Relaxed structures: SiGe

Biaxial strain was applied to SiGe in the (10-10) plane. Positive strain is tensile. Indices refer to the conventional cell of the ordered crystal (R-3m). On the cubic axes of the simpler crystal in which Si and Ge aren't told apart, (10-10) is of the type {211}. The atoms and the rest of the lattice relaxed, so that the only stress is the imposed one.

SiGe (R-3m), +1% biaxial strain in the (10-10) plane, relaxed in PBE (GPAW):
{"group": "C2/m", "cell": {"a": 6.839, "b": 4.006, "c": 6.928, "beta": 109.02}, "sites": [["Ge", "4i", 0.1899, 0, 0.5679], ["Si", "4i", 0.1864, 0.5, 0.058]]}

SiGe (R-3m), +2% biaxial strain in the (10-10) plane, relaxed in PBE (GPAW):
{"group": "C2/m", "cell": {"a": 6.81, "b": 4.046, "c": 6.98, "beta": 108.62}, "sites": [["Ge", "4i", 0.1905, 0, 0.5682], ["Si", "4i", 0.187, 0.5, 0.0584]]}

SiGe (R-3m), +3% biaxial strain in the (10-10) plane, relaxed in PBE (GPAW):
{"group": "C2/m", "cell": {"a": 6.779, "b": 4.086, "c": 7.033, "beta": 108.23}, "sites": [["Ge", "4i", 0.1912, 0, 0.5686], ["Si", "4i", 0.1875, 0.5, 0.0588]]}

SiGe (R-3m), +3% biaxial strain in the (10-10) plane, other dimensions held, relaxed in PBE (GPAW):
{"group": "C2/m", "cell": {"a": 6.871, "b": 4.086, "c": 7.061, "beta": 108.93}, "sites": [["Ge", "4i", 0.1906, 0, 0.568], ["Si", "4i", 0.1871, 0.5, 0.0585]]}
